Relaxed structures: MgZnO2

A uniaxial stress strained MgZnO2 along [100]. Positive strain is tensile. Indices refer to the conventional cell of the ordered crystal (Pmc21). On the hexagonal axes of the simpler crystal in which Mg and Zn aren't told apart, [100] is of the type <11-20>. The atoms and the rest of the lattice relaxed, so that the only stress is the imposed one.

MgZnO2 (Pmc21), relaxed in PBEsol (VASP):
{"group": "Pmc2_1", "cell": {"a": 3.273, "b": 5.613, "c": 5.163}, "sites": [["Mg", "2a", 0, 0.3283, 0.0019], ["O", "2a", 0, 0.3364, 0.6182], ["O", "2b", 0.5, 0.1672, 0.1172], ["Zn", "2b", 0.5, 0.1677, 0.5021]]}

MgZnO2 (Pmc21), relaxed in LDA (CP2K):
{"group": "Pmc2_1", "cell": {"a": 3.257, "b": 5.563, "c": 5.14}, "sites": [["Mg", "2a", 0, 0.3265, 0.0016], ["O", "2a", 0, 0.3353, 0.6167], ["O", "2b", 0.5, 0.1651, 0.1194], ["Zn", "2b", 0.5, 0.1686, 0.5017]]}

MgZnO2 (Pmc21), -1.6% uniaxial strain along [100], relaxed in PBEsol (VASP):
{"group": "Pmc2_1", "cell": {"a": 3.22, "b": 5.65, "c": 5.189}, "sites": [["Mg", "2a", 0, 0.3295, 0.0007], ["O", "2a", 0, 0.3388, 0.6195], ["O", "2b", 0.5, 0.1648, 0.1184], ["Zn", "2b", 0.5, 0.1664, 0.5009]]}

MgZnO2 (Pmc21), -1.6% uniaxial strain along [100], relaxed in r2SCAN (VASP):
{"group": "Pmc2_1", "cell": {"a": 3.211, "b": 5.654, "c": 5.184}, "sites": [["Mg", "2a", 0, 0.3311, 0.0006], ["O", "2a", 0, 0.3391, 0.6204], ["O", "2b", 0.5, 0.1663, 0.1173], ["Zn", "2b", 0.5, 0.1653, 0.5011]]}

MgZnO2 (Pmc21), -1.6% uniaxial strain along [100], relaxed in LDA (CP2K):
{"group": "Pmc2_1", "cell": {"a": 3.205, "b": 5.599, "c": 5.167}, "sites": [["Mg", "2a", 0, 0.3268, 0.0003], ["O", "2a", 0, 0.3383, 0.6181], ["O", "2b", 0.5, 0.1622, 0.1206], ["Zn", "2b", 0.5, 0.1678, 0.5004]]}

MgZnO2 (Pmc21), -0.8% uniaxial strain along [100], relaxed in PBEsol (VASP):
{"group": "Pmc2_1", "cell": {"a": 3.246, "b": 5.631, "c": 5.176}, "sites": [["Mg", "2a", 0, 0.3289, 0.0013], ["O", "2a", 0, 0.3376, 0.6188], ["O", "2b", 0.5, 0.166, 0.1178], ["Zn", "2b", 0.5, 0.167, 0.5015]]}

MgZnO2 (Pmc21), -0.8% uniaxial strain along [100], relaxed in r2SCAN (VASP):
{"group": "Pmc2_1", "cell": {"a": 3.237, "b": 5.636, "c": 5.172}, "sites": [["Mg", "2a", 0, 0.3306, 0.0012], ["O", "2a", 0, 0.3378, 0.6198], ["O", "2b", 0.5, 0.1675, 0.1167], ["Zn", "2b", 0.5, 0.1658, 0.5016]]}

MgZnO2 (Pmc21), -0.8% uniaxial strain along [100], relaxed in LDA (CP2K):
{"group": "Pmc2_1", "cell": {"a": 3.231, "b": 5.581, "c": 5.154}, "sites": [["Mg", "2a", 0, 0.3269, 0.0009], ["O", "2a", 0, 0.3367, 0.6174], ["O", "2b", 0.5, 0.1639, 0.12], ["Zn", "2b", 0.5, 0.168, 0.501]]}

MgZnO2 (Pmc21), +0.8% uniaxial strain along [100], relaxed in PBEsol (VASP):
{"group": "Pmc2_1", "cell": {"a": 3.299, "b": 5.594, "c": 5.149}, "sites": [["Mg", "2a", 0, 0.3277, 0.0026], ["O", "2a", 0, 0.3351, 0.6175], ["O", "2b", 0.5, 0.1683, 0.1165], ["Zn", "2b", 0.5, 0.1683, 0.5028]]}

MgZnO2 (Pmc21), +0.8% uniaxial strain along [100], relaxed in r2SCAN (VASP):
{"group": "Pmc2_1", "cell": {"a": 3.289, "b": 5.595, "c": 5.149}, "sites": [["Mg", "2a", 0, 0.329, 0.0024], ["O", "2a", 0, 0.3357, 0.6188], ["O", "2b", 0.5, 0.1694, 0.1157], ["Zn", "2b", 0.5, 0.1679, 0.5025]]}

MgZnO2 (Pmc21), +0.8% uniaxial strain along [100], relaxed in LDA (CP2K):
{"group": "Pmc2_1", "cell": {"a": 3.283, "b": 5.545, "c": 5.125}, "sites": [["Mg", "2a", 0, 0.3261, 0.0024], ["O", "2a", 0, 0.3339, 0.616], ["O", "2b", 0.5, 0.1665, 0.1187], ["Zn", "2b", 0.5, 0.1691, 0.5023]]}

MgZnO2 (Pmc21), +1.6% uniaxial strain along [100], relaxed in PBEsol (VASP):
{"group": "Pmc2_1", "cell": {"a": 3.325, "b": 5.576, "c": 5.134}, "sites": [["Mg", "2a", 0, 0.3271, 0.0033], ["O", "2a", 0, 0.3339, 0.6168], ["O", "2b", 0.5, 0.1695, 0.1159], ["Zn", "2b", 0.5, 0.169, 0.5035]]}

MgZnO2 (Pmc21), +1.6% uniaxial strain along [100], relaxed in r2SCAN (VASP):
{"group": "Pmc2_1", "cell": {"a": 3.315, "b": 5.576, "c": 5.134}, "sites": [["Mg", "2a", 0, 0.3284, 0.0031], ["O", "2a", 0, 0.3345, 0.618], ["O", "2b", 0.5, 0.1706, 0.115], ["Zn", "2b", 0.5, 0.1686, 0.5033]]}

MgZnO2 (Pmc21), +1.6% uniaxial strain along [100], relaxed in LDA (CP2K):
{"group": "Pmc2_1", "cell": {"a": 3.31, "b": 5.527, "c": 5.11}, "sites": [["Mg", "2a", 0, 0.326, 0.0032], ["O", "2a", 0, 0.3323, 0.6152], ["O", "2b", 0.5, 0.1679, 0.118], ["Zn", "2b", 0.5, 0.1694, 0.503]]}

MgZnO2 (Pmc21), +1.6% uniaxial strain along [100], other dimensions held, relaxed in PBEsol (VASP):
{"group": "Pmc2_1", "cell": {"a": 3.325, "b": 5.613, "c": 5.163}, "sites": [["Mg", "2a", 0, 0.3276, 0.0029], ["O", "2a", 0, 0.3344, 0.617], ["O", "2b", 0.5, 0.1688, 0.1164], ["Zn", "2b", 0.5, 0.1683, 0.5031]]}

MgZnO2 (Pmc21), +1.6% uniaxial strain along [100], other dimensions held, relaxed in r2SCAN (VASP):
{"group": "Pmc2_1", "cell": {"a": 3.315, "b": 5.614, "c": 5.162}, "sites": [["Mg", "2a", 0, 0.3289, 0.0028], ["O", "2a", 0, 0.335, 0.6183], ["O", "2b", 0.5, 0.1698, 0.1154], ["Zn", "2b", 0.5, 0.1679, 0.5028]]}

MgZnO2 (Pmc21), +1.6% uniaxial strain along [100], other dimensions held, relaxed in LDA (CP2K):
{"group": "Pmc2_1", "cell": {"a": 3.31, "b": 5.563, "c": 5.14}, "sites": [["Mg", "2a", 0, 0.326, 0.0028], ["O", "2a", 0, 0.333, 0.6155], ["O", "2b", 0.5, 0.1669, 0.1185], ["Zn", "2b", 0.5, 0.169, 0.5025]]}
